Relaxed structures from a DFT study of interstitial B in AlN (P63mc)

They can include metastable forms and reference structures, such as a clean host or a free molecule. Learned potentials proposed many of the starting structures, and made any amorphous part.

A periodic cell (Al32BN32, charge +3), relaxed in r2SCAN:
65
Lattice="7.7677 2.6908 -4.9791 -1.5535 8.0724 -4.9791 7.7677 2.6908 4.9791" pbc="T T T"
N 4.636 9.885 -7.985
N 7.787 9.882 -7.988
Al 3.078 8.964 -7.415
Al 6.213 8.998 -7.415
N 4.713 6.277 -5.56
N 7.771 6.362 -5.567
N 10.825 11.655 -5.569
N 3.067 8.965 -5.538
N 6.196 9.006 -5.533
N 9.326 8.993 -5.539
Al 4.64 4.522 -4.959
Al 3.153 7.173 -4.954
Al 6.216 7.229 -4.958
Al 9.332 7.228 -4.952
Al 4.632 9.895 -4.987
Al 7.771 9.892 -4.987
Al 10.858 9.872 -4.951
Al 7.766 4.721 -4.826
Al 0.189 7.092 -4.828
Al 12.244 12.48 -4.827
N 1.572 4.51 -3.067
N 4.687 4.497 -3.088
N 10.843 4.491 -3.089
N 3.117 7.186 -3.067
N 9.326 7.197 -3.06
N 12.423 7.205 -3.054
N 4.636 9.888 -3.09
N 7.777 9.888 -3.087
N 10.882 9.89 -3.06
N 13.983 9.929 -3.088
N 7.762 4.538 -3.006
N 6.22 7.207 -3.045
Al 6.209 9.005 -2.623
Al 0.011 3.637 -2.496
Al 3.113 3.611 -2.48
Al 4.667 6.302 -2.48
Al 10.872 6.294 -2.484
Al 3.092 8.975 -2.497
Al 9.335 8.988 -2.49
Al 12.435 9.003 -2.483
Al 6.208 3.618 -2.433
Al 9.318 3.615 -2.435
Al 1.591 6.283 -2.433
Al 7.781 6.347 -2.434
N 1.3 0.777 -0.605
N 3.091 3.6 -0.579
N 6.195 3.625 -0.553
N 9.303 3.624 -0.554
N 14.238 6.157 -0.606
N 4.664 6.326 -0.579
N 10.924 6.274 -0.582
N 7.773 6.356 -0.557
N 9.384 8.96 -0.586
N 6.213 9.292 -0.605
Al 3.139 1.842 0.027
Al 4.644 4.52 0.016
Al 7.752 4.535 -0.008
Al 10.851 4.497 0.022
Al 6.21 7.161 0.03
Al 9.369 7.177 0.025
N 7.759 4.535 1.889
N 10.872 4.504 1.934
Al 6.211 3.616 2.354
Al 9.31 3.615 2.357
B 7.773 2.716 4.269

A periodic cell (Al32BN32, charge +1), relaxed in r2SCAN:
65
Lattice="7.7677 2.6908 -4.9791 -1.5535 8.0724 -4.9791 7.7677 2.6908 4.9791" pbc="T T T"
B 6.219 10.758 -8.552
N 4.836 9.962 -8.029
N 7.602 9.962 -8.026
Al 3.133 8.987 -7.479
Al 6.221 8.827 -7.335
N 4.627 6.295 -5.571
N 3.14 8.991 -5.593
N 9.315 8.974 -5.587
N 7.766 6.214 -5.543
N 6.231 8.929 -5.504
N 10.931 11.694 -5.544
Al 7.774 4.331 -5.058
Al 12.565 12.629 -5.06
Al 6.211 7.104 -4.962
Al 3.073 7.197 -4.989
Al 9.305 7.162 -4.986
Al 4.669 9.856 -4.956
Al 7.788 9.855 -4.952
Al 10.879 9.888 -4.985
N 7.773 4.288 -3.051
N 1.507 4.509 -3.08
N 4.629 4.504 -3.087
N 10.905 4.503 -3.081
N 6.21 7.105 -3.09
N 3.062 7.204 -3.08
N 9.305 7.161 -3.08
N 12.405 7.189 -3.093
N 13.982 9.832 -3.08
N 4.679 9.858 -3.085
N 7.781 9.859 -3.084
N 10.881 9.89 -3.08
Al 3.075 3.614 -2.489
Al 7.766 6.248 -2.5
Al 1.528 6.293 -2.499
Al 4.621 6.294 -2.489
Al 10.877 6.3 -2.485
Al 6.232 8.924 -2.542
Al 3.141 8.99 -2.466
Al 9.316 8.973 -2.469
Al 12.411 8.958 -2.485
Al 6.093 3.659 -2.362
Al 9.447 3.654 -2.358
N 1.645 0.941 -0.686
N 13.899 6.326 -0.686
N 6.223 8.867 -0.687
N 3.104 3.606 -0.598
N 7.765 6.24 -0.614
N 4.643 6.273 -0.598
N 10.845 6.3 -0.591
N 9.272 8.998 -0.565
N 6.202 3.595 -0.53
N 9.364 3.593 -0.526
Al 7.645 9.937 -0.081
Al 3.132 1.814 -0.028
Al 4.626 4.505 0.019
Al 7.782 4.483 0.022
Al 10.935 4.523 0.016
Al 6.209 7.144 -0.027
Al 9.286 7.194 -0.01
Al 12.401 7.192 -0.025
N 7.786 4.474 1.894
N 10.934 4.525 1.888
Al 6.201 3.597 2.437
Al 9.37 3.596 2.437
Al 7.768 6.239 2.514

A periodic cell (Al32BN32, charge -1, atomic moments summing to 1 μB), relaxed in r2SCAN:
65
Lattice="7.7677 2.6908 -4.9791 -1.5535 8.0724 -4.9791 7.7677 2.6908 4.9791" pbc="T T T"
N 4.686 9.844 -8.033
N 7.796 9.902 -8.036
Al 3.128 8.977 -7.451
Al 6.258 8.979 -7.447
N 4.656 6.301 -5.559
N 3.165 8.988 -5.565
N 6.276 8.958 -5.564
N 7.871 6.361 -5.539
N 9.348 8.972 -5.548
N 10.85 11.516 -5.513
Al 6.258 7.148 -4.968
Al -0.011 7.237 -4.958
Al 3.117 7.214 -4.957
Al 4.727 9.87 -5.025
Al 4.532 4.52 -4.942
Al 9.393 7.22 -4.939
Al 10.888 9.803 -4.93
Al 7.81 9.869 -4.948
Al 12.401 12.443 -4.946
Al 8.034 4.626 -4.85
N 12.451 7.238 -3.151
N 4.65 4.509 -3.05
N 3.135 7.206 -3.065
N 6.258 7.175 -3.07
N 4.733 9.844 -3.149
N 14.01 9.879 -3.053
N 1.561 4.517 -3.035
N 10.956 4.518 -3.031
N 7.913 4.559 -2.962
N 9.381 7.212 -3.045
N 7.805 9.883 -3.044
N 10.896 9.868 -3.037
Al 6.288 3.624 -2.61
Al 0.027 3.587 -2.45
Al 3.116 3.6 -2.466
Al 1.584 6.308 -2.462
Al 4.688 6.305 -2.482
Al 6.25 8.976 -2.493
Al 12.457 8.981 -2.476
Al 9.414 3.609 -2.425
Al 7.829 6.334 -2.435
Al 10.955 6.31 -2.417
Al 3.183 9.011 -2.423
Al 9.351 8.988 -2.437
N 13.106 5.78 -0.979
N 1.705 0.947 -0.565
N 3.151 3.605 -0.573
N 6.266 3.596 -0.641
N 4.686 6.29 -0.592
N 7.749 6.313 -0.556
N 6.232 8.96 -0.588
N 9.369 3.582 -0.548
N 10.717 6.325 -0.528
N 9.314 9.012 -0.545
B 14.229 6.431 -0.422
Al 3.219 1.829 0.046
Al 4.715 4.499 -0.047
Al 7.809 4.503 -0.031
Al 10.92 4.507 0.014
Al 6.217 7.18 0.025
Al 9.252 7.229 0.06
N 7.807 4.505 1.868
N 10.911 4.507 1.915
Al 6.216 3.582 2.382
Al 9.351 3.618 2.511

A periodic cell (Al32BN32, charge -3), relaxed in r2SCAN:
65
Lattice="7.7677 2.6908 -4.9791 -1.5535 8.0724 -4.9791 7.7677 2.6908 4.9791" pbc="T T T"
N 7.837 9.762 -8.019
N 4.639 9.864 -8.033
Al 6.206 8.991 -7.458
Al 3.095 9.01 -7.402
N 7.622 6.34 -5.757
N 4.614 6.287 -5.553
N 6.184 8.99 -5.566
N 9.334 8.878 -5.516
N 3.044 9 -5.507
N 10.941 11.616 -5.507
Al 7.769 4.505 -5.101
Al 6.184 7.183 -5.004
Al 4.619 9.883 -4.979
Al -0.011 7.185 -4.943
Al 3.093 7.222 -4.912
Al 7.792 9.792 -4.948
Al 10.865 9.821 -4.935
Al 12.448 12.59 -4.945
Al 9.218 6.966 -4.814
N 8.987 5.273 -3.926
N 1.581 4.455 -3.093
N 4.629 4.46 -3.092
N 6.216 7.237 -3.091
N 12.382 7.174 -3.091
N 4.7 9.864 -3.085
N 7.769 9.866 -3.083
N 13.909 9.894 -3.104
B 7.929 4.512 -3.048
N 3.159 7.13 -3.02
N 10.879 9.927 -3.04
N 11.041 4.359 -2.913
N 9.354 7.405 -2.892
Al 3.102 3.569 -2.452
Al 6.273 3.634 -2.542
Al 4.726 6.235 -2.489
Al 10.782 6.219 -2.513
Al 6.239 9.003 -2.479
Al 12.391 8.966 -2.477
Al 9.451 3.466 -2.363
Al 1.605 6.196 -2.428
Al 7.812 6.389 -2.432
Al 3.229 8.91 -2.415
Al 9.334 9.109 -2.389
N 1.529 0.781 -0.745
N 13.934 6.264 -0.684
N 3.097 3.587 -0.577
N 6.186 3.585 -0.597
N 4.668 6.262 -0.587
N 10.872 6.257 -0.587
N 6.209 8.979 -0.578
N 9.419 3.509 -0.466
N 7.769 6.379 -0.5
N 9.334 9.024 -0.507
Al 7.798 4.497 -0.195
Al 4.635 4.463 -0.006
Al 10.934 4.471 0.014
Al 6.186 7.198 0.012
Al 9.353 7.21 0.001
Al 12.424 7.166 -0.013
Al 2.851 1.836 0.172
N 7.743 4.494 1.795
N 10.889 4.495 1.901
Al 6.194 3.597 2.42
Al 9.302 3.597 2.392
Al 7.73 6.297 2.372

A periodic cell (Al32BN32, charge -2, atomic moments summing to 0.5 μB), relaxed in r2SCAN:
65
Lattice="7.7677 2.6908 -4.9791 -1.5535 8.0724 -4.9791 7.7677 2.6908 4.9791" pbc="T T T"
N 4.698 9.826 -8.013
N 7.796 9.91 -8.035
Al 3.136 8.97 -7.449
Al 6.267 8.978 -7.436
N 3.156 8.997 -5.559
N 6.288 8.972 -5.552
N 4.653 6.321 -5.541
N 7.839 6.323 -5.536
N 9.338 8.938 -5.543
N 10.898 11.395 -5.529
Al 3.109 7.224 -4.951
Al 6.254 7.161 -4.96
Al -0.031 7.258 -4.962
Al 4.729 9.883 -5.014
Al 7.836 9.902 -4.953
Al 4.514 4.531 -4.917
Al 7.895 4.549 -4.88
Al 9.373 7.182 -4.946
Al 10.894 9.732 -4.91
Al 12.396 12.418 -4.918
N 3.139 7.211 -3.067
N 6.255 7.194 -3.064
N 9.382 7.214 -3.06
N 12.478 7.214 -3.133
N 4.735 9.873 -3.135
N 1.551 4.534 -3.021
N 4.65 4.524 -3.035
N 10.961 4.521 -3.041
N 7.915 4.562 -2.966
N 10.907 9.846 -3.018
N 7.814 9.896 -3.05
N 14.012 9.875 -3.045
Al 6.291 3.621 -2.641
Al 0.028 3.572 -2.452
Al 3.119 3.607 -2.472
Al 1.59 6.321 -2.454
Al 4.688 6.312 -2.468
Al 6.25 9.001 -2.479
Al 12.472 8.958 -2.452
Al 9.428 3.626 -2.43
Al 7.832 6.339 -2.448
Al 10.969 6.314 -2.402
Al 3.197 9.03 -2.403
Al 9.349 8.984 -2.434
N 12.86 5.633 -0.766
N 6.295 3.593 -0.659
N 1.66 0.963 -0.583
N 3.152 3.6 -0.576
N 9.452 3.612 -0.566
N 4.697 6.249 -0.579
N 7.734 6.334 -0.578
B 14.116 6.36 -0.566
N 6.236 8.948 -0.573
N 10.643 6.424 -0.548
N 9.293 9.048 -0.543
Al 7.866 4.518 -0.084
Al 3.189 1.827 0.041
Al 4.739 4.466 -0.034
Al 11.102 4.609 -0.044
Al 6.207 7.169 0.03
Al 9.205 7.27 0.072
N 7.879 4.544 1.778
N 10.952 4.523 1.891
Al 6.314 3.634 2.413
Al 9.373 3.644 2.474

A periodic cell (Al32BN32, atomic moments summing to 0.5 μB), relaxed in r2SCAN:
65
Lattice="7.7677 2.6908 -4.9791 -1.5535 8.0724 -4.9791 7.7677 2.6908 4.9791" pbc="T T T"
N 4.689 9.874 -8.035
N 7.798 9.895 -8.037
Al 3.127 8.979 -7.448
Al 6.261 8.982 -7.447
N 3.18 8.973 -5.566
N 6.269 8.958 -5.561
N 9.339 8.977 -5.554
N 4.684 6.259 -5.548
N 7.854 6.356 -5.537
N 10.832 11.534 -5.543
Al 0.011 7.226 -4.954
Al 3.129 7.196 -4.964
Al 6.255 7.165 -4.958
Al 9.387 7.23 -4.952
Al 4.727 9.864 -5.013
Al 4.454 4.509 -4.913
Al 10.878 9.808 -4.939
Al 7.801 9.869 -4.942
Al 12.357 12.386 -4.913
Al 8.118 4.668 -4.791
N 4.679 4.496 -3.056
N 3.137 7.188 -3.074
N 6.249 7.189 -3.062
N 9.365 7.215 -3.06
N 12.434 7.22 -3.134
N 4.71 9.845 -3.132
N 1.568 4.507 -3.038
N 10.944 4.509 -3.049
N 7.798 9.885 -3.04
N 10.904 9.874 -3.041
N 14.005 9.882 -3.048
N 7.901 4.559 -2.93
Al 0.023 3.58 -2.459
Al 3.119 3.592 -2.462
Al 6.288 3.625 -2.537
Al 1.584 6.299 -2.468
Al 4.691 6.304 -2.48
Al 10.915 6.303 -2.457
Al 3.164 8.982 -2.458
Al 6.242 8.989 -2.481
Al 12.459 8.973 -2.475
Al 9.418 3.595 -2.419
Al 7.816 6.353 -2.429
Al 9.35 8.993 -2.447
N 13.206 5.841 -0.862
N 1.703 0.933 -0.563
N 3.146 3.601 -0.573
N 6.257 3.597 -0.611
N 4.681 6.295 -0.589
N 7.741 6.331 -0.557
N 10.719 6.297 -0.563
B 14.347 6.479 -0.565
N 6.214 9.002 -0.569
N 9.327 9.001 -0.553
N 9.365 3.575 -0.549
Al 7.816 4.516 -0.05
Al 3.232 1.817 0.031
Al 4.701 4.505 -0.034
Al 10.899 4.495 0.021
Al 6.211 7.195 0.032
Al 9.253 7.221 0.054
N 7.816 4.515 1.832
N 10.909 4.502 1.918
Al 6.219 3.587 2.313
Al 9.338 3.619 2.507

A periodic cell (Al32BN32, charge +2, atomic moments summing to 0.5 μB), relaxed in r2SCAN:
65
Lattice="7.7677 2.6908 -4.9791 -1.5535 8.0724 -4.9791 7.7677 2.6908 4.9791" pbc="T T T"
N 4.631 9.888 -7.974
N 7.78 9.885 -7.977
Al 3.067 8.962 -7.422
Al 6.206 8.998 -7.414
N 4.713 6.273 -5.555
N 7.769 6.351 -5.559
N 10.836 11.662 -5.558
N 3.056 8.96 -5.544
N 6.194 9.007 -5.535
N 9.331 8.99 -5.546
Al 4.682 4.499 -4.968
Al 3.15 7.172 -4.955
Al 9.334 7.22 -4.952
Al 4.619 9.891 -4.991
Al 7.772 9.89 -4.99
Al 10.866 9.872 -4.952
Al 6.215 7.231 -4.945
Al 7.765 4.68 -4.827
Al 0.153 7.113 -4.828
Al 12.281 12.502 -4.826
N 1.572 4.513 -3.064
N 4.679 4.501 -3.082
N 10.842 4.49 -3.084
N 3.115 7.185 -3.064
N 9.339 7.191 -3.058
N 4.609 9.871 -3.109
N 7.808 9.87 -3.107
N 10.893 9.882 -3.058
N 13.983 9.932 -3.084
N 7.757 4.539 -2.995
N 6.217 7.228 -3.039
N 12.443 7.193 -3.046
Al 6.209 9.053 -2.578
Al 0.007 3.642 -2.494
Al 3.112 3.604 -2.477
Al 4.671 6.306 -2.477
Al 10.888 6.288 -2.482
Al 3.086 8.975 -2.494
Al 9.342 8.983 -2.489
Al 12.449 8.993 -2.482
Al 6.201 3.622 -2.432
Al 9.315 3.619 -2.435
Al 1.588 6.284 -2.442
Al 7.777 6.356 -2.442
N 1.345 0.803 -0.584
N 3.095 3.591 -0.573
N 6.197 3.624 -0.555
N 9.301 3.626 -0.556
N 14.188 6.185 -0.584
N 4.675 6.327 -0.573
N 10.929 6.276 -0.576
N 7.773 6.367 -0.565
N 9.372 8.967 -0.58
N 6.213 9.236 -0.584
Al 3.094 1.812 0.016
Al 4.651 4.518 0.027
Al 7.749 4.547 -0.011
Al 10.85 4.495 0.034
Al 6.215 7.218 0.015
Al 9.369 7.18 0.024
N 10.853 4.495 1.94
N 7.76 4.567 1.871
Al 6.253 3.591 2.399
Al 9.269 3.591 2.402
B 7.769 2.716 4.045

A periodic cell (Al32BN32, atomic moments summing to 0.5 μB), relaxed in r2SCAN:
65
Lattice="7.7677 2.6908 -4.9791 -1.5535 8.0724 -4.9791 7.7677 2.6908 4.9791" pbc="T T T"
N 4.668 9.881 -8.093
Al 6.064 8.937 -7.331
N 7.64 9.977 -7.22
N 4.69 6.279 -5.612
N 7.796 6.301 -5.607
N 3.108 8.974 -5.597
N 10.9 11.682 -5.606
N 6.131 8.928 -5.456
N 9.43 8.948 -5.532
Al 7.779 9.895 -5.176
Al 4.696 4.503 -5.006
Al 7.813 4.494 -5.03
Al 6.228 7.141 -4.984
Al 3.12 7.171 -5.034
Al 9.364 7.156 -5.01
Al 4.623 9.898 -4.975
Al 10.949 9.897 -5.008
Al 12.478 12.569 -5.031
B 0.185 7.111 -3.543
N 7.794 9.89 -3.158
N 1.613 4.471 -3.112
N 4.697 4.5 -3.106
N 7.79 4.525 -3.113
N 10.869 4.484 -3.106
N 3.181 7.188 -3.109
N 6.25 7.161 -3.118
N 9.358 7.154 -3.138
N 12.454 7.198 -3.117
N 4.636 9.916 -3.107
N 10.943 9.905 -3.136
N 14.01 9.927 -3.108
Al 6.202 8.977 -2.658
Al 9.388 8.969 -2.663
Al 0.03 3.628 -2.517
Al 3.163 3.586 -2.51
Al 6.249 3.604 -2.526
Al 4.723 6.287 -2.512
Al 7.796 6.321 -2.519
Al 10.913 6.303 -2.525
Al 3.122 8.981 -2.517
Al 12.459 8.981 -2.526
Al 10.882 11.673 -2.517
Al 9.305 3.79 -2.351
Al 1.727 6.215 -2.441
N 1.575 0.979 -0.768
N 9.421 8.949 -0.803
N 6.189 8.967 -0.77
N 3.155 3.59 -0.617
N 6.245 3.606 -0.629
N 4.717 6.293 -0.62
N 7.794 6.331 -0.621
N 10.923 6.31 -0.632
N 14.016 6.296 -0.608
N 9.347 3.734 -0.475
Al 7.806 9.884 -0.516
Al 6.249 7.239 -0.051
Al 9.363 7.222 -0.057
Al 3.104 1.789 -0.049
Al 4.692 4.505 -0.034
Al 10.942 4.546 -0.005
Al 7.752 4.557 0.004
N 7.747 4.54 1.871
N 10.936 4.518 1.861
Al 9.342 3.651 2.323
Al 6.231 3.617 2.475

A periodic cell (Al78BN78, charge +3), relaxed in r2SCAN:
157
Lattice="10.8748 2.6908 4.9791 6.2141 5.3816 -9.9581 -1.5535 8.0724 9.9581" pbc="T T T"
Al 7.77 6.285 -7.41
N 10.853 6.279 -5.569
N 4.668 6.283 -5.538
N 7.763 6.283 -5.54
Al 9.315 7.18 -4.956
Al 12.385 7.168 -4.97
Al 4.663 4.491 -4.944
Al 7.769 4.491 -4.941
Al 6.217 7.184 -4.944
N 4.66 4.491 -3.052
N 7.766 4.493 -3.051
N 6.216 7.187 -3.053
N 9.323 7.181 -3.067
N 12.435 7.177 -3.077
N 7.783 9.87 -3.074
N 10.894 9.865 -3.087
N 14.016 9.854 -3.102
N 15.524 7.174 -3.026
Al 3.103 3.605 -2.491
Al 6.214 3.591 -2.476
Al 4.662 6.289 -2.474
Al 7.77 6.289 -2.474
Al 10.872 6.289 -2.481
Al 6.232 8.978 -2.491
Al 9.339 8.972 -2.486
Al 12.434 8.967 -2.483
Al 13.952 6.269 -2.431
Al 15.537 8.978 -2.431
N 1.295 0.756 -0.626
N 3.078 3.581 -0.586
N 6.2 3.589 -0.576
N 4.656 6.295 -0.576
N 7.765 6.295 -0.575
N 10.883 6.296 -0.587
N 13.985 6.283 -0.554
N 6.216 9.013 -0.586
N 9.34 8.969 -0.589
N 12.447 8.976 -0.59
N 7.821 11.639 -0.604
N 10.894 11.656 -0.596
N 13.995 11.657 -0.587
N 4.661 11.971 -0.627
Al 3.165 1.835 0.02
Al 4.656 4.499 0.003
Al 7.751 4.499 -0.012
Al 10.878 4.506 -0.041
Al 3.111 7.197 0.007
Al 6.214 7.186 0.005
Al 9.328 7.182 0.001
Al 12.431 7.19 0.013
Al 4.666 9.809 0.026
Al 7.807 9.846 0.011
Al 10.891 9.866 0.003
Al 13.986 9.871 0.023
Al 9.368 12.544 0.009
Al 12.438 12.551 -0.003
Al 6.4 12.459 0.136
N 3.077 1.783 1.879
N 1.554 4.494 1.904
N 4.654 4.486 1.9
N 7.762 4.493 1.913
N 10.876 4.507 1.871
N 3.116 7.198 1.901
N 6.215 7.193 1.903
N 9.322 7.188 1.901
N 12.43 7.191 1.91
N 4.666 9.908 1.885
N 7.773 9.879 1.905
N 10.878 9.873 1.902
N 13.986 9.88 1.918
N 9.319 12.556 1.903
N 12.428 12.559 1.899
N 15.538 12.566 1.923
N 0.003 1.819 1.953
N 6.231 12.555 1.953
Al 9.32 3.596 2.326
Al 3.103 3.597 2.495
Al 6.203 3.584 2.475
Al 1.567 6.293 2.49
Al 4.664 6.287 2.487
Al 7.771 6.299 2.477
Al 10.875 6.308 2.468
Al 3.107 8.982 2.501
Al 6.227 8.982 2.5
Al 9.329 8.981 2.495
Al 12.43 8.988 2.497
Al 4.664 11.665 2.55
Al 10.877 11.659 2.495
Al 13.974 11.668 2.488
Al 9.314 14.343 2.495
Al 12.407 14.345 2.462
Al 7.8 11.648 2.55
N 9.58 3.449 4.352
N 0.011 3.597 4.424
N 3.119 3.581 4.387
N 6.247 3.575 4.381
N 1.577 6.277 4.385
N 4.679 6.275 4.385
N 7.8 6.267 4.383
N 10.878 6.348 4.378
N 3.121 8.978 4.395
N 6.219 8.975 4.394
N 9.316 8.991 4.396
N 12.433 9.005 4.397
N 4.663 11.666 4.421
N 7.765 11.666 4.426
N 10.862 11.665 4.396
N 13.986 11.71 4.393
N 12.377 14.331 4.374
Al 1.574 4.49 4.988
Al 4.666 4.486 4.976
Al 7.712 4.524 4.996
Al 3.128 7.177 4.973
Al 6.22 7.18 4.977
Al 9.314 7.225 4.991
Al 12.439 7.232 4.99
Al 1.572 9.871 4.982
Al 4.67 9.868 5.002
Al 7.766 9.875 5.004
Al 10.868 9.88 4.993
Al 12.397 12.54 4.994
Al 9.316 12.562 5.004
Al 10.876 4.706 5.115
Al 13.798 15.152 5.114
N 0.018 7.173 6.848
N 3.123 7.178 6.874
N 6.232 7.17 6.872
N 9.332 7.181 6.886
N 1.558 9.87 6.903
N 4.661 9.869 6.895
N 7.768 9.87 6.902
N 10.878 9.873 6.895
N 9.325 12.565 6.902
N 12.43 12.57 6.889
Al 0.001 8.974 7.31
Al 1.581 6.275 7.444
Al 4.677 6.276 7.462
Al 7.78 6.286 7.475
Al 10.882 6.323 7.525
Al 3.119 8.962 7.464
Al 6.214 8.964 7.468
Al 9.324 8.978 7.477
Al 7.765 11.668 7.478
Al 10.877 11.665 7.478
N 3.075 8.956 9.368
N 6.198 8.962 9.366
N 9.323 8.969 9.384
N 7.761 11.671 9.387
N 10.887 11.667 9.385
Al 7.75 9.863 9.913
Al 10.898 9.86 9.915
Al 9.325 7.171 9.961
Al 4.655 9.867 9.953
N 7.751 9.866 11.825
N 4.643 9.865 11.853
Al 9.322 8.98 12.289
B 9.323 10.773 14.202

A periodic cell (Al78BN78, charge +1), relaxed in r2SCAN:
157
Lattice="10.8748 2.6908 4.9791 6.2141 5.3816 -9.9581 -1.5535 8.0724 9.9581" pbc="T T T"
B 6.22 5.363 -8.558
Al 7.89 6.328 -7.324
N 10.899 6.273 -5.556
N 4.649 6.274 -5.496
N 7.794 6.27 -5.491
Al 12.469 7.174 -4.986
Al 4.66 4.469 -4.927
Al 6.221 7.164 -4.927
Al 9.364 7.179 -4.931
N 4.667 4.471 -3.052
N 6.223 7.158 -3.051
N 9.347 7.172 -3.05
N 12.471 7.177 -3.08
N 7.763 9.856 -3.074
N 10.867 9.861 -3.072
N 13.963 9.861 -3.083
N 7.78 4.468 -3.049
N 15.709 7.258 -3.048
Al 3.11 3.571 -2.48
Al 6.22 3.567 -2.472
Al 4.661 6.265 -2.469
Al 7.786 6.269 -2.471
Al 10.903 6.269 -2.484
Al 14.009 6.279 -2.501
Al 6.214 8.955 -2.479
Al 9.316 8.968 -2.469
Al 12.407 8.967 -2.478
Al 15.422 9.023 -2.349
N 1.639 0.927 -0.697
N 4.666 11.549 -0.697
N 3.123 3.58 -0.585
N 6.22 3.569 -0.583
N 4.667 6.263 -0.579
N 7.784 6.269 -0.584
N 10.89 6.274 -0.593
N 14.008 6.285 -0.612
N 6.219 8.941 -0.584
N 9.311 8.972 -0.572
N 12.425 8.962 -0.58
N 13.968 11.639 -0.592
N 7.716 11.676 -0.564
N 10.858 11.653 -0.575
Al 6.093 12.613 -0.084
Al 3.13 1.789 -0.019
Al 1.548 4.435 -0.006
Al 4.671 4.472 0.004
Al 7.773 4.473 -0.016
Al 10.887 4.476 -0.019
Al 3.1 7.14 -0.002
Al 6.225 7.153 0.003
Al 9.332 7.17 0.006
Al 12.436 7.166 0.007
Al 4.661 9.825 -0.023
Al 7.747 9.874 0
Al 10.866 9.861 0.013
Al 13.953 9.867 0.05
Al 12.418 12.547 0.01
Al 9.293 12.552 0
N 0.005 1.584 1.931
N 3.133 1.787 1.904
N 1.547 4.426 1.899
N 4.667 4.472 1.903
N 7.753 4.482 1.868
N 10.882 4.472 1.868
N 3.103 7.14 1.898
N 6.217 7.156 1.902
N 9.327 7.167 1.909
N 12.43 7.156 1.906
N 4.662 9.827 1.897
N 13.972 9.849 1.929
N 7.743 9.878 1.908
N 10.867 9.859 1.913
N 12.422 12.549 1.911
N 15.537 12.508 1.863
N 6.052 12.636 1.935
N 9.289 12.555 1.909
Al 9.309 3.585 2.419
Al 3.127 3.584 2.498
Al 6.222 3.578 2.488
Al 1.551 6.241 2.48
Al 10.876 6.248 2.498
Al 4.664 6.261 2.493
Al 7.772 6.262 2.485
Al 3.107 8.924 2.487
Al 6.219 8.932 2.496
Al 12.418 8.947 2.503
Al 9.314 8.96 2.493
Al 13.979 11.646 2.495
Al 7.752 11.657 2.491
Al 10.868 11.653 2.495
Al 9.353 14.347 2.501
Al 12.455 14.346 2.502
Al 4.664 11.508 2.632
N 9.247 3.616 4.284
N 0.005 3.541 4.368
N 3.107 3.57 4.396
N 6.202 3.583 4.39
N 1.555 6.249 4.376
N 10.875 6.201 4.41
N 4.657 6.267 4.393
N 7.757 6.273 4.387
N 3.117 8.946 4.382
N 9.324 8.945 4.394
N 12.418 8.929 4.399
N 6.214 8.958 4.393
N 13.979 11.623 4.392
N 7.759 11.655 4.383
N 10.883 11.656 4.395
N 12.488 14.366 4.413
N 4.666 11.628 4.464
Al 10.88 4.325 4.892
Al 14.114 15.303 4.892
Al 1.551 4.464 4.982
Al 4.657 4.477 4.984
Al 7.753 4.481 4.952
Al 9.329 7.134 4.966
Al 3.099 7.152 4.982
Al 6.21 7.162 4.979
Al 4.662 9.817 5.023
Al 7.773 9.845 4.979
Al 1.571 9.859 4.956
Al 10.879 9.851 4.976
Al 6.229 12.536 5.033
Al 9.331 12.548 4.981
Al 12.452 12.56 4.969
N 0.003 7.161 6.843
N 1.583 9.87 6.84
N 9.331 7.121 6.876
N 3.097 7.16 6.885
N 6.205 7.163 6.879
N 4.666 9.844 6.901
N 7.779 9.845 6.876
N 10.884 9.849 6.875
N 9.335 12.548 6.878
N 12.461 12.568 6.876
Al 0.027 8.968 7.397
Al 10.877 6.235 7.458
Al 1.537 6.273 7.481
Al 4.649 6.273 7.482
Al 7.747 6.276 7.47
Al 9.333 8.94 7.454
Al 3.107 8.954 7.476
Al 6.221 8.953 7.476
Al 7.786 11.64 7.474
Al 10.893 11.65 7.454
N 9.33 8.939 9.35
N 10.892 11.651 9.349
N 3.124 8.961 9.375
N 6.225 8.951 9.366
N 7.781 11.644 9.363
Al 9.32 7.143 9.936
Al 7.779 9.846 9.94
Al 10.882 9.849 9.931
Al 4.678 9.849 9.963
N 7.778 9.85 11.828
N 4.681 9.852 11.867
Al 9.328 8.926 12.377
